Computed properties of ZrWSi4 (F222)

ZrWSi4 was built from TiWSi4 (F222; itself made from TiSi2 by substitution) by replacing Ti by Zr.

How was it computed?
PBEsol: plane-wave DFT, gave the structure
PET-MAD-S 1.6: machine-learned potential, relaxed for itself

Computing times, on virtual CPUs of a shared Intel Xeon (Granite Rapids) server
Method | k-points | One run
PBEsol | 10×10×10 | 1.9 min on 1 CPU
PET-MAD-S 1.6 | n/a | under 1 s on 1 CPU
One run is the wall time to compute the 6-atom cell from scratch, at fixed geometry with those k-points, plus any analysis of its bands, orbitals and charges, which differs between methods.

The density of states is a broadened average over interpolated bands, and can be 20% or more from the value at the Fermi level itself.

What does the calculation predict?
Property | PBEsol | PET-MAD-S 1.6
Formation energy (eV/atom) | −0.484 | −0.306
Volume per atom (Å³) | 14.67 | 14.72
Bulk modulus (GPa) | n/a | 158
Density of states at E_F (states/eV per atom) | 0.29 | n/a

It has no band gap in PBEsol, and the states at the Fermi level are mainly W d and Zr d.

What is known of its stability?
At 0 K, PET-MAD-S 1.6 finds no imaginary vibration in a supercell of 48 atoms.

Where are the atoms?
Orthorhombic, F222 (No. 22), with a = 4.808 Å, b = 8.460 Å, c = 8.658 Å
Si 8f (0, 0.152, 0), 8i (1/4, 0.098, 1/4)
Zr 4d (1/4, 1/4, 3/4)
W 4b (0, 0, 1/2)